Relaxed structures: CuVO3

In CuVO3, one Cu atom in 8 was replaced by Ga, In or Sb. All runs used one cell of 40 atoms, in which the atoms and the lattice relaxed.

Ga substituting for Cu in CuVO3 (R-3), 1 in 8, spin-polarized, relaxed in r2SCAN (VASP):
{"group": "R3", "cell": {"a": 9.918, "c": 13.878}, "sites": [["Cu", "3a", 0, 0, 0.1393], ["Cu", "9b", 0.0029, 0.4982, 0.1406], ["Cu", "9b", 0.1668, 0.8325, 0.1924], ["Ga", "3a", 0, 0, 0.8536], ["O", "9b", 0.0056, 0.8186, 0.0788], ["O", "9b", 0.0061, 0.3201, 0.073], ["O", "9b", 0.0154, 0.8585, 0.7496], ["O", "9b", 0.0181, 0.1705, 0.5907], ["O", "9b", 0.0185, 0.6753, 0.592], ["O", "9b", 0.1629, 0.0138, 0.2546], ["O", "9b", 0.1632, 0.4919, 0.5884], ["O", "9b", 0.1696, 0.1545, 0.4087], ["V", "3a", 0, 0, 0.352], ["V", "3a", 0, 0, 0.645], ["V", "9b", 0.1652, 0.8281, 0.6864], ["V", "9b", 0.1681, 0.8296, 0.9807]]}

Ga substituting for Cu in CuVO3 (R-3), 1 in 8, spin-polarized, relaxed in PBEsol (VASP):
{"group": "R3", "cell": {"a": 9.844, "c": 13.892}, "sites": [["Cu", "3a", 0, 0, 0.14], ["Cu", "9b", 0.0044, 0.5007, 0.141], ["Cu", "9b", 0.167, 0.3344, 0.1905], ["Ga", "3a", 0, 0, 0.854], ["O", "9b", 0.0049, 0.82, 0.0772], ["O", "9b", 0.005, 0.3209, 0.0737], ["O", "9b", 0.0145, 0.8567, 0.7486], ["O", "9b", 0.0167, 0.6734, 0.5911], ["O", "9b", 0.0184, 0.1717, 0.5898], ["O", "9b", 0.1621, 0.4909, 0.5876], ["O", "9b", 0.1628, 0.0121, 0.2541], ["O", "9b", 0.1715, 0.1544, 0.4085], ["V", "3a", 0, 0, 0.3502], ["V", "3a", 0, 0, 0.6444], ["V", "9b", 0.1665, 0.8307, 0.6864], ["V", "9b", 0.1671, 0.8288, 0.9802]]}

In substituting for Cu in CuVO3 (R-3), 1 in 8, spin-polarized, relaxed in r2SCAN (VASP):
{"group": "R3", "cell": {"a": 9.945, "c": 14.131}, "sites": [["Cu", "3a", 0, 0, 0.1409], ["Cu", "9b", 0.0084, 0.5016, 0.1402], ["Cu", "9b", 0.1666, 0.8318, 0.1926], ["In", "3a", 0, 0, 0.8565], ["O", "9b", 0.0017, 0.8195, 0.0769], ["O", "9b", 0.0033, 0.3191, 0.0748], ["O", "9b", 0.012, 0.851, 0.7428], ["O", "9b", 0.0186, 0.6689, 0.5917], ["O", "9b", 0.0203, 0.1707, 0.5893], ["O", "9b", 0.1494, 0.4759, 0.5913], ["O", "9b", 0.1591, 0.0075, 0.2562], ["O", "9b", 0.174, 0.153, 0.411], ["V", "3a", 0, 0, 0.3499], ["V", "3a", 0, 0, 0.6415], ["V", "9b", 0.1685, 0.8304, 0.6871], ["V", "9b", 0.1706, 0.8247, 0.983]]}

In substituting for Cu in CuVO3 (R-3), 1 in 8, spin-polarized, relaxed in PBEsol (VASP):
{"group": "R3", "cell": {"a": 9.883, "c": 14.109}, "sites": [["Cu", "3a", 0, 0, 0.1394], ["Cu", "9b", 0.0088, 0.5031, 0.141], ["Cu", "9b", 0.1667, 0.8306, 0.1921], ["In", "3a", 0, 0, 0.8564], ["O", "9b", 0.0024, 0.3202, 0.0756], ["O", "9b", 0.0026, 0.8198, 0.0773], ["O", "9b", 0.0098, 0.8489, 0.7422], ["O", "9b", 0.0176, 0.6682, 0.5915], ["O", "9b", 0.0204, 0.1716, 0.5888], ["O", "9b", 0.1489, 0.4764, 0.5927], ["O", "9b", 0.1594, 0.0069, 0.2555], ["O", "9b", 0.1739, 0.1525, 0.4109], ["V", "3a", 0, 0, 0.3474], ["V", "3a", 0, 0, 0.6414], ["V", "9b", 0.1685, 0.831, 0.6875], ["V", "9b", 0.1714, 0.8241, 0.9835]]}

Sb substituting for Cu in CuVO3 (R-3), 1 in 8, spin-polarized, relaxed in r2SCAN (VASP):
{"group": "R3", "cell": {"a": 9.949, "c": 14.299}, "sites": [["Cu", "3a", 0, 0, 0.1405], ["Cu", "9b", 0.0107, 0.503, 0.1394], ["Cu", "9b", 0.1652, 0.8294, 0.1939], ["O", "9b", 0.0007, 0.6871, 0.9253], ["O", "9b", 0.0011, 0.3189, 0.0746], ["O", "9b", 0.0011, 0.819, 0.0773], ["O", "9b", 0.0105, 0.8482, 0.7385], ["O", "9b", 0.0216, 0.1715, 0.5877], ["O", "9b", 0.1499, 0.4773, 0.5936], ["O", "9b", 0.1592, 0.0055, 0.2566], ["O", "9b", 0.1754, 0.1523, 0.4117], ["Sb", "3a", 0, 0, 0.8585], ["V", "3a", 0, 0, 0.3472], ["V", "3a", 0, 0, 0.6387], ["V", "9b", 0.1682, 0.8298, 0.6874], ["V", "9b", 0.1728, 0.8226, 0.9856]]}

Sb substituting for Cu in CuVO3 (R-3), 1 in 8, spin-polarized, relaxed in PBEsol (VASP):
{"group": "R3", "cell": {"a": 9.89, "c": 14.263}, "sites": [["Cu", "3a", 0, 0, 0.1393], ["Cu", "9b", 0.0102, 0.5033, 0.1407], ["Cu", "9b", 0.1652, 0.8286, 0.1927], ["O", "9b", 0.0005, 0.6862, 0.925], ["O", "9b", 0.0018, 0.3206, 0.0753], ["O", "9b", 0.002, 0.8195, 0.0775], ["O", "9b", 0.0091, 0.8472, 0.7388], ["O", "9b", 0.0207, 0.1718, 0.5878], ["O", "9b", 0.1478, 0.4761, 0.5944], ["O", "9b", 0.1589, 0.0046, 0.2558], ["O", "9b", 0.1742, 0.1526, 0.4114], ["Sb", "3a", 0, 0, 0.8579], ["V", "3a", 0, 0, 0.3448], ["V", "3a", 0, 0, 0.6392], ["V", "9b", 0.1688, 0.8305, 0.6875], ["V", "9b", 0.1731, 0.8215, 0.9859]]}
